MoGaAs (I4mm)

The starting structure is that of WGe2 (I4/mmm), with Ge replaced by equal parts of Ga and As and W replaced by Mo in one ordered arrangement.

How was it computed?
The geometry is from PBEsol (Quantum ESPRESSO, 90 Ry cutoff) under symmetry constraints. Values from the machine-learned potential PET-OMAD-S follow a separate relaxation.

Computing times, on virtual CPUs of a shared server
Method | k-points | One run
PBEsol (Quantum ESPRESSO) | 11×11×11 | 2.1 min on 2 CPUs
r2SCAN (VASP) | 11×11×11 | not given
PET-OMAD-S | n/a | under 1 s on 1 CPU
One run is the wall time to compute the 3-atom cell from scratch, at fixed geometry with those k-points, plus any analysis of its bands, orbitals and charges, which differs between methods.

The density of states is a broadened average over interpolated bands, and can be 20% or more from the value at the Fermi level itself. The Fermi velocity is from interpolated bands, which at times puts it 10 to 20% too low.

Where are the atoms?
data_MoGaAs
_symmetry_space_group_name_H-M 'I4mm'
_symmetry_Int_Tables_number 107
_cell_length_a 3.279
_cell_length_b 3.279
_cell_length_c 8.331
_cell_angle_alpha 90
_cell_angle_beta 90
_cell_angle_gamma 90
loop_
_atom_site_label
_atom_site_fract_x
_atom_site_fract_y
_atom_site_fract_z
Ga1 0 0 0.6651
As1 0 0 0.3433
Mo1 0 0 0.9916

What does the calculation predict?
Property | PBEsol | PET-OMAD-S
Formation energy (eV/atom) | −0.259 | −0.253
Volume per atom (Å³) | 14.93 | 14.92
Bulk modulus (GPa) | n/a | 157
Density of states at E_F (states/eV per atom) | 0.23 | n/a
Mean Fermi velocity (10⁵ m/s) | 3.6 | n/a

It has no band gap in PBEsol, and the states at the Fermi level are mainly Mo d.

What is known of its stability?
At 0 K, PET-OMAD-S finds no imaginary vibration in a supercell of 24 atoms.